Relaxed structures: KCNSe

Films of KCNSe with (010) faces were cut to different thicknesses. Each has the bulk's composition, and bare surfaces. The in-plane lattice was held at the bulk's, and all atoms relaxed.

KCNSe (P21/c), relaxed in HSE06:
{"group": "P2_1/c", "cell": {"a": 4.608, "b": 7.824, "c": 12.094, "beta": 98.62}, "sites": [["C", "4e", 0.3141, 0.7161, 0.3873], ["K", "4e", 0.1648, 0.182, 0.4026], ["N", "4e", 0.2551, 0.6757, 0.9467], ["Se", "4e", 0.4101, 0.5498, 0.2975]]}

KCNSe (P21/c), relaxed in PBEsol:
{"group": "P2_1/c", "cell": {"a": 4.417, "b": 7.485, "c": 11.958, "beta": 100.38}, "sites": [["C", "4e", 0.3422, 0.7086, 0.3823], ["K", "4e", 0.1349, 0.189, 0.4042], ["N", "4e", 0.2674, 0.6778, 0.9405], ["Se", "4e", 0.4579, 0.5362, 0.2953]]}

KCNSe (P21/c), relaxed in r2SCAN:
{"group": "P2_1/c", "cell": {"a": 4.512, "b": 7.635, "c": 11.686, "beta": 101.5}, "sites": [["C", "4e", 0.3389, 0.7157, 0.3828], ["K", "4e", 0.1347, 0.1942, 0.4043], ["N", "4e", 0.258, 0.6704, 0.9367], ["Se", "4e", 0.4661, 0.5431, 0.3009]]}

KCNSe (P21/c), relaxed in r2SCAN+D3(BJ)-ATM:
{"group": "P2_1/c", "cell": {"a": 4.387, "b": 7.501, "c": 11.913, "beta": 101.22}, "sites": [["C", "4e", 0.3514, 0.7092, 0.3833], ["K", "4e", 0.1214, 0.1926, 0.4018], ["N", "4e", 0.269, 0.6761, 0.9375], ["Se", "4e", 0.4784, 0.5355, 0.3004]]}

The (010) surface of KCNSe (P21/c), 3.7 Å film, relaxed in HSE06:
8
Lattice="12.1301 0.1501 0 -0.7271 4.5496 0 0 0 16.2069" pbc="T T F"
Se 9.114 2.019 6.491
C 10.497 1.72 7.585
K 6.551 4.016 7.623
N 5.363 1.464 7.938
N 11.429 1.539 8.268
C 4.432 1.645 8.622
K 0.486 3.941 8.584
Se 3.049 1.944 9.716

The (010) surface of KCNSe (P21/c), 3.7 Å film, relaxed in PBEsol:
8
Lattice="11.9421 -0.0296 0 -0.7853 4.3498 0 0 0 16.2069" pbc="T T F"
Se 8.939 1.865 6.367
C 10.295 1.48 7.458
K 6.413 3.738 7.672
N 11.227 1.245 8.149
N 5.256 1.26 8.058
K 0.442 3.753 8.535
C 4.324 1.495 8.749
Se 2.968 1.88 9.84

The (010) surface of KCNSe (P21/c), 3.7 Å film, relaxed in r2SCAN:
8
Lattice="11.6826 -0.1911 0 -0.8268 4.4363 0 0 0 16.2069" pbc="T T F"
Se 8.808 1.841 6.347
C 10.046 1.359 7.537
K 6.21 3.713 7.588
N 5.053 1.159 7.911
N 10.894 1.063 8.296
K 0.369 3.809 8.619
C 4.204 1.454 8.67
Se 2.967 1.937 9.859

The (010) surface of KCNSe (P21/c), 3.7 Å film, relaxed in r2SCAN+D3(BJ)-ATM:
8
Lattice="11.9137 -0.116 0 -0.8109 4.3105 0 0 0 16.2069" pbc="T T F"
Se 8.967 1.846 6.355
C 10.25 1.381 7.501
K 6.386 3.649 7.653
N 5.173 1.157 7.978
N 11.13 1.099 8.229
K 0.429 3.707 8.554
C 4.293 1.439 8.706
Se 3.01 1.904 9.852

The (010) surface of KCNSe (P21/c), 7.5 Å film, relaxed in HSE06:
16
Lattice="12.1301 0.1501 0 -0.7271 4.5496 0 0 0 19.9442" pbc="T T F"
Se 9.648 2.342 6.427
C 10.586 1.698 7.799
N 5.621 1.806 7.826
K 6.986 4.397 7.869
C 4.612 1.858 8.407
K 0.44 3.828 8.475
N 11.232 1.302 8.693
Se 3.09 1.95 9.364
Se 8.313 2.75 10.581
N 0.171 3.398 11.251
K 10.963 0.872 11.469
C 6.791 2.841 11.538
K 4.417 0.302 12.075
N 5.782 2.894 12.118
C 0.817 3.002 12.146
Se 1.755 2.358 13.517

The (010) surface of KCNSe (P21/c), 7.5 Å film, relaxed in PBEsol:
16
Lattice="11.9421 -0.0296 0 -0.7853 4.3498 0 0 0 19.9442" pbc="T T F"
Se 9.447 2.235 6.441
C 10.298 1.542 7.836
N 5.477 1.635 8.005
K 6.817 4.152 8.04
K 0.284 3.761 8.457
C 4.444 1.788 8.551
N 10.895 1.11 8.769
Se 2.905 2.032 9.45
Se 8.252 2.289 10.494
N 0.261 3.21 11.175
C 6.713 2.532 11.393
K 10.873 0.559 11.487
K 4.34 0.168 11.904
N 5.68 2.685 11.94
C 0.858 2.779 12.108
Se 1.71 2.085 13.503

The (010) surface of KCNSe (P21/c), 7.5 Å film, relaxed in r2SCAN:
16
Lattice="11.6826 -0.1911 0 -0.8268 4.4363 0 0 0 19.9442" pbc="T T F"
Se 9.323 2.133 6.418
C 10.06 1.397 7.857
N 5.364 1.457 7.92
K 6.662 4.041 8.04
K 0.22 3.865 8.38
C 4.36 1.705 8.468
N 10.571 0.938 8.816
Se 2.852 2.095 9.367
Se 8.004 2.15 10.578
N 0.285 3.307 11.128
C 6.496 2.54 11.476
K 10.635 0.38 11.564
K 4.194 0.204 11.904
N 5.492 2.788 12.024
C 0.795 2.849 12.087
Se 1.533 2.112 13.526

The (010) surface of KCNSe (P21/c), 7.5 Å film, relaxed in r2SCAN+D3(BJ)-ATM:
16
Lattice="11.9137 -0.116 0 -0.8109 4.3105 0 0 0 19.9442" pbc="T T F"
Se 9.477 2.144 6.447
C 10.252 1.431 7.876
N 5.47 1.464 8.003
K 6.823 3.987 8.084
K 0.243 3.765 8.381
C 4.444 1.701 8.515
N 10.792 0.992 8.828
Se 2.906 2.071 9.366
Se 8.197 2.124 10.578
N 0.311 3.203 11.116
C 6.659 2.494 11.429
K 10.86 0.429 11.563
K 4.28 0.207 11.86
N 5.633 2.731 11.941
C 0.851 2.763 12.068
Se 1.626 2.05 13.497

The (010) surface of KCNSe (P21/c), 11.2 Å film, relaxed in HSE06:
24
Lattice="12.1301 0.1501 0 -0.7271 4.5496 0 0 0 23.6816" pbc="T T F"
Se 9.501 2.089 6.365
N 5.408 1.549 7.446
K 6.722 4.133 7.45
C 10.531 1.567 7.725
C 4.504 1.642 8.176
N 11.24 1.254 8.604
K 0.419 3.721 8.573
Se 3.151 1.812 9.346
Se 8.075 2.8 10.257
N 0.003 3.373 11.349
K 10.717 0.879 11.416
C 6.866 3.198 11.517
C 0.801 3.123 12.165
K 4.652 0.804 12.265
N 6.068 3.448 12.333
Se 2.01 2.725 13.425
Se 9.216 1.887 14.336
N 5.175 1.179 15.077
K 6.484 3.796 15.109
C 10.569 1.717 15.506
C 4.466 1.492 15.956
N 11.473 1.624 16.236
K 0.657 4.058 16.231
Se 3.436 2.014 17.317

The (010) surface of KCNSe (P21/c), 11.2 Å film, relaxed in PBEsol:
24
Lattice="11.9421 -0.0296 0 -0.7853 4.3498 0 0 0 23.6816" pbc="T T F"
Se 9.347 2.032 6.459
N 5.256 1.465 7.706
K 6.572 3.981 7.726
C 10.274 1.401 7.841
C 4.343 1.642 8.432
K 0.281 3.623 8.701
N 10.923 1.017 8.758
Se 3 1.926 9.593
Se 8.043 2.264 10.22
C 6.832 2.74 11.448
N 0.064 3.074 11.419
K 10.595 0.459 11.545
K 4.624 0.473 12.137
C 0.861 2.755 12.233
N 6.035 3.059 12.262
Se 2.072 2.279 13.462
Se 8.971 1.911 14.089
N 4.952 1.032 14.923
K 6.252 3.608 14.98
C 10.314 1.627 15.249
C 4.302 1.416 15.841
N 11.227 1.451 15.976
K 0.601 3.996 15.955
Se 3.376 2.047 17.223

The (010) surface of KCNSe (P21/c), 11.2 Å film, relaxed in r2SCAN+D3(BJ)-ATM:
24
Lattice="11.9137 -0.116 0 -0.8109 4.3105 0 0 0 23.6816" pbc="T T F"
Se 9.394 2.01 6.442
N 5.227 1.355 7.662
K 6.58 3.877 7.728
C 10.224 1.325 7.858
C 4.336 1.596 8.383
K 0.24 3.632 8.635
N 10.807 0.912 8.796
Se 3.013 1.975 9.537
Se 7.969 2.1 10.265
N 0.063 3.055 11.376
C 6.786 2.64 11.49
K 10.549 0.337 11.61
K 4.592 0.395 12.072
C 0.829 2.697 12.192
N 6.019 2.997 12.305
Se 2.012 2.158 13.416
Se 8.97 1.917 14.145
N 4.85 0.97 14.886
K 6.197 3.574 15.047
C 10.293 1.538 15.298
C 4.268 1.383 15.824
N 11.184 1.297 16.019
K 0.623 3.935 15.953
Se 3.437 2.068 17.239
